Crystal record: In2B3N3P2 (R3m)

The starting structure is that of BN (F-43m), with 2/5 of the B replaced by In and 2/5 of the N replaced by P in one ordered arrangement.

r2SCAN+rVV10: meta-GGA DFT (VASP), gave the structure

Computing times, on virtual CPUs of a shared Intel Xeon server
Method | k-points | One run
r2SCAN+rVV10 (VASP) | 12×12×12 | 3.8 min on 8 CPUs
MS0 (VASP) | 12×12×12 | 4.8 min on 4 CPUs
One run is the wall time to compute the 10-atom cell from scratch, at fixed geometry with those k-points, plus any analysis of its bands, orbitals and charges, which differs between methods.

A machine-learned potential finds that this structure, once disturbed, distorts and gains at least 262 meV per atom. The formation energy's elemental references include orthorhombic P. The density of states is a broadened average over interpolated bands, and can be 20% or more from the value at the Fermi level itself.

{"space_group": "R3m (No. 160, hexagonal axes)", "abc_angstrom": [2.925, 2.925, 48.184], "angles": [90, 90, 120], "sites": [["B", "3a", 0, 0, 0.9936], ["B", "3a", 0, 0, 0.3861], ["B", "3a", 0, 0, 0.2166], ["N", "3a", 0, 0, 0.7281], ["N", "3a", 0, 0, 0.5603], ["N", "3a", 0, 0, 0.9631], ["P", "3a", 0, 0, 0.3449], ["P", "3a", 0, 0, 0.1757], ["In", "3a", 0, 0, 0.7762], ["In", "3a", 0, 0, 0.6054]]}

In r2SCAN+rVV10 it is unstable against its elements.

Formation energy (eV/atom): r2SCAN+rVV10 gives 0.029
Volume per atom (Å³): r2SCAN+rVV10 gives 11.90
Density of states at E_F (states/eV per atom): r2SCAN+rVV10 gives 0.15

It has no band gap in r2SCAN+rVV10.